Relaxed structures: HfZr2TiO8

In HfZr2TiO8, every O atom was replaced by S or Se. Each began in the structure of HfZr2TiO8, and the atoms and the lattice relaxed within its symmetry.

HfZr2TiO8 (P-42m), relaxed in PBE (CP2K):
{"group": "P-42m", "cell": {"a": 5.101, "c": 5.062}, "sites": [["Hf", "1b", 0.5, 0.5, 0.5], ["O", "4n", 0.2099, 0.2099, 0.2835], ["O", "4n", 0.2964, 0.2964, 0.7876], ["Ti", "1c", 0, 0, 0.5], ["Zr", "2e", 0, 0.5, 0]]}

HfZr2TiS8 (P-42m), unstable to distortion according to a learned potential, relaxed in PBEsol (GPAW):
{"group": "P-42m", "cell": {"a": 6.176, "c": 6.113}, "sites": [["Hf", "1b", 0.5, 0.5, 0.5], ["S", "4n", 0.2154, 0.2154, 0.275], ["S", "4n", 0.296, 0.296, 0.7892], ["Ti", "1c", 0, 0, 0.5], ["Zr", "2e", 0, 0.5, 0]]}

HfZr2TiSe8 (P-42m), unstable to distortion according to a learned potential, relaxed in PBEsol (GPAW):
{"group": "P-42m", "cell": {"a": 6.513, "c": 6.397}, "sites": [["Hf", "1b", 0.5, 0.5, 0.5], ["Se", "4n", 0.2128, 0.2128, 0.2638], ["Se", "4n", 0.294, 0.294, 0.7811], ["Ti", "1c", 0, 0, 0.5], ["Zr", "2e", 0, 0.5, 0]]}
